Trigonal Sn7S6Te from first principles

This crystal was modelled from Pb7S6Te (R-3m; itself made from PbS by substitution) by replacing Pb by Sn.

How was it computed?
r2SCAN: meta-GGA DFT (VASP), gave the structure
PBEsol: plane-wave DFT (Quantum ESPRESSO), relaxed for itself
PET-MAD-S 1.6: machine-learned potential, relaxed for itself

Computing times, on virtual CPUs of a shared Intel Xeon server
Method | k-points | One run
r2SCAN (VASP) | 9×9×9 | not given
PBEsol (Quantum ESPRESSO) | 9×9×9 | 13 min on 16 CPUs
PET-MAD-S 1.6 | n/a | under 1 s on 1 CPU
One run is the wall time to compute the 14-atom cell from scratch, at fixed geometry with those k-points, plus any analysis of its bands, orbitals and charges, which differs between methods.

A machine-learned potential finds that this structure, once disturbed, distorts and gains at least 5 meV per atom. The formation energy's elemental references include the S8 molecule.

What does the calculation predict?
Formation energy (eV/atom): r2SCAN gives −0.365, PBEsol gives −0.433, PET-MAD-S 1.6 gives −0.392
Volume per atom (Å³): r2SCAN gives 25.53, PBEsol gives 24.56, PET-MAD-S 1.6 gives 25.75

It has no band gap in r2SCAN.

What is known of its stability?
At 0 K, PET-MAD-S 1.6 finds it unstable, with imaginary vibration at the zone centre (down to 71i cm⁻¹).

Where are the atoms?
The crystal is trigonal, R-3m (No. 166, hexagonal axes), with a = 4.170 Å, c = 71.210 Å. Its sites are S 6c (0, 0, 0.2176), 6c (0, 0, 0.0695), 6c (0, 0, 0.3565); Te 3b (0, 0, 1/2); Sn 6c (0, 0, 0.1386), 6c (0, 0, 0.4259), 6c (0, 0, 0.2870), 3a (0, 0, 0).